Computed properties of In6P5As (P3m1)

The starting structure is that of InP (F-43m), with 1/6 of the P replaced by As in one ordered arrangement.

The geometry is from PBEsol (VASP, 450 eV cutoff) under symmetry constraints. Single-point runs followed with the hybrid HSE06@PBE (GPAW) and r2SCAN (GPAW). Values from the machine-learned potential PET-MAD-S 1.6 follow a separate relaxation.

Computing times, on virtual CPUs of a shared server
Method | k-points | One run
PBEsol (VASP) | 7×7×1 | not given
r2SCAN (GPAW) | 7×7×1 | 3.6 min on 4 CPUs
HSE06@PBE (GPAW) | 4×4×1 | 95 s on 4 CPUs
PET-MAD-S 1.6 | n/a | under 1 s on 1 CPU
One run is the wall time to compute the 12-atom cell from scratch, at fixed geometry with those k-points, plus any analysis of its bands, orbitals and charges, which differs between methods.

The formation energy's elemental references include orthorhombic P.

The crystal is trigonal (P3m1). Its primitive cell in extended XYZ format, in Å:
12
Lattice="4.1817 0 0 -2.0908 3.6215 0 0 0 20.4801" pbc="T T T"
P 0 0 2.595
P 0 2.414 5.976
P 2.091 1.207 9.357
P 0 0 12.738
P 2.091 1.207 19.694
As 0 2.414 16.199
In 0 0 0.048
In 0 2.414 3.429
In 2.091 1.207 6.81
In 0 0 10.191
In 0 2.414 13.571
In 2.091 1.207 17.152

At 0 K, PET-MAD-S 1.6 finds no imaginary vibration in a supercell of 48 atoms.

Property | Method and value
Band gap (eV) | PBEsol gives 0.26, HSE06@PBE gives 1.01, r2SCAN gives 0.78
Formation energy (eV/atom) | PBEsol gives −0.197, PET-MAD-S 1.6 gives −0.374
Volume per atom (Å³) | PBEsol gives 25.85, PET-MAD-S 1.6 gives 26.15
Bulk modulus (GPa) | PET-MAD-S 1.6 gives 63

The PBEsol gap is so narrow that the bands may be crossed or inverted.